Relaxed structures: In5P4Sb

The amount of Mg in In5P4Sb was varied, by putting it in place of one In atom (site 3 of 3) in cells of 20 and 10 atoms. In each cell the atoms and the lattice relaxed.

Mg substituting for In (site 3 of 3) in In5P4Sb (I-4m2), 10% Mg, spin-polarized, relaxed in PBEsol (VASP):
{"group": "C222", "cell": {"a": 5.929, "b": 30.602, "c": 5.931}, "sites": [["In", "2c", 0, 0.5, 0.5], ["In", "4g", 0, 0.1892, 0], ["In", "4g", 0, 0.4073, 0], ["In", "4h", 0, 0.0928, 0.5], ["In", "4h", 0, 0.3116, 0.5], ["Mg", "2a", 0, 0, 0], ["P", "8l", 0.2484, 0.0469, 0.7515], ["P", "8l", 0.249, 0.1426, 0.2487], ["Sb", "4k", 0.25, 0.25, 0.7481]]}

Mg substituting for In (site 3 of 3) in In5P4Sb (I-4m2), 20% Mg, relaxed in PBEsol (VASP):
10
Lattice="-4.1322 0 0 0 0 -4.1322 -2.0661 -15.7144 2.0661" pbc="T T T"
P -4.132 -14.203 -2.066
In -2.066 -9.788 -2.066
Sb -4.132 -7.857 -2.066
In -2.066 -2.926 -2.066
P -4.132 -1.512 -2.066
In -4.132 -12.788 0
P -2.066 -11.217 0
In -4.132 -5.926 0
P -2.066 -4.497 0
Mg 0 0 0
